AlIn7P3As2Sb3 (Pm)

AlIn7P3As2Sb3 was modelled from In8P3As2Sb3 (Pm; itself made from In4P3As by substitution) by replacing 12.5% of the In by Al in an ordered pattern.

How was it computed?
r2SCAN: meta-GGA DFT (VASP), gave the structure
HSE06+D3(BJ): hybrid DFT (VASP), at the r2SCAN geometry
PBEsol: plane-wave DFT (VASP), relaxed for itself

Computing times, on virtual CPUs of a shared Intel Xeon server
Method | k-points | One run
r2SCAN (VASP) | 3×3×3 | 3.1 min on 4 CPUs
PBEsol (VASP) | 3×3×3 | 6 min on 1 CPU
HSE06+D3(BJ) (VASP) | 2×2×2 | 4.3 min on 12 CPUs
One run is the wall time to compute the 16-atom cell from scratch, at fixed geometry with those k-points, plus any analysis of its bands, orbitals and charges, which differs between methods.

The formation energy's elemental references include orthorhombic P.

Where are the atoms?
The crystal is monoclinic (Pm). Its primitive cell in extended XYZ format, in Å:
16
Lattice="0 -2.4942 7.1077 8.7049 0 0 0 7.5169 -0.0078" pbc="T T T"
P 0 2.615 6.236
P 4.352 0.01 2.681
P 4.352 2.492 6.223
As 2.225 3.762 2.661
As 6.48 3.762 2.661
Al 0 4.862 7.005
In 2.159 3.881 0.001
In 2.302 6.255 3.478
In 0 2.65 3.614
In 4.352 7.379 0.109
In 6.546 3.881 0.001
In 6.403 6.255 3.478
In 4.352 2.445 3.593
Sb 0 0.025 2.547
Sb 2.118 -1.287 6.252
Sb 6.587 -1.287 6.252

Al has 1 P at 2.38 and 3 Sb at 2.63 to 2.65 Å.

What is known of its stability?
At 0 K, the machine-learned potential PET-OMAD-S finds no imaginary vibration at the zone centre.

What does the calculation predict?
Property | Method and value
Band gap (eV) | r2SCAN gives 0.12, HSE06+D3(BJ) gives 0.45, PBEsol gives 0.00
Formation energy (eV/atom) | r2SCAN gives −0.310, PBEsol gives −0.139
Volume per atom (Å³) | r2SCAN gives 29.06, PBEsol gives 28.74

The r2SCAN gap is so narrow that the bands may be crossed or inverted.